Monoclinic CdZnV2S7 from first principles

The starting structure is that of Cd2V2O7 (C2/m), with O replaced by S and half of the Cd replaced by Zn in one ordered arrangement.

PBEsol: plane-wave DFT (VASP), gave the structure
HSEsol: hybrid DFT (VASP), at the PBEsol geometry

Computing times, on virtual CPUs of a shared server
Method | k-points | One run
PBEsol (VASP) | 4×4×4 | 4.5 min on 1 CPU
HSEsol (VASP) | 2×2×2 | 16 min on 8 CPUs
One run is the wall time to compute the 11-atom cell from scratch, at fixed geometry with those k-points, plus any analysis of its bands, orbitals and charges, which differs between methods.

A machine-learned potential finds that this structure, once disturbed, distorts and gains at least 26 meV per atom. The formation energy's elemental references include the S8 molecule. In PBEsol, the conduction edge lies off the points of symmetry and was only roughly located, which at times puts the electron mass 10% or more off.

Band gap (eV): PBEsol gives 0.40, HSEsol gives 1.23
Formation energy (eV/atom): PBEsol gives −0.492
Volume per atom (Å³): PBEsol gives 22.50
Harmonic-mean electron mass (m_e): PBEsol gives 1.293
Harmonic-mean hole mass (m_e): PBEsol gives 1.10

In PBEsol the gap is indirect; the valence edge is mainly S p; the conduction edge is mainly V d. The machine-learned potential SevenNet-0 has no result, as it relaxes the parent to another structure.

The crystal is monoclinic, C2 (No. 5), with a = 7.046 Å, b = 11.638 Å, c = 6.146 Å, β = 100.8°. Its sites are S 4c (0.356, 0.3643, 0.267), 4c (0.287, 0.1734, 0.697), 2a (0, 0.0983, 0), 4c (0.077, 0.4608, 0.774); V 4c (0.250, 0.5093, 0.105); Zn 2b (0, 0.6060, 1/2); Cd 2b (0, 0.2800, 1/2). V has 5 S at 2.03 to 2.61 Å; Zn has 4 S at 2.24 to 2.38 Å; Cd has 4 S at 2.49 to 2.68 Å.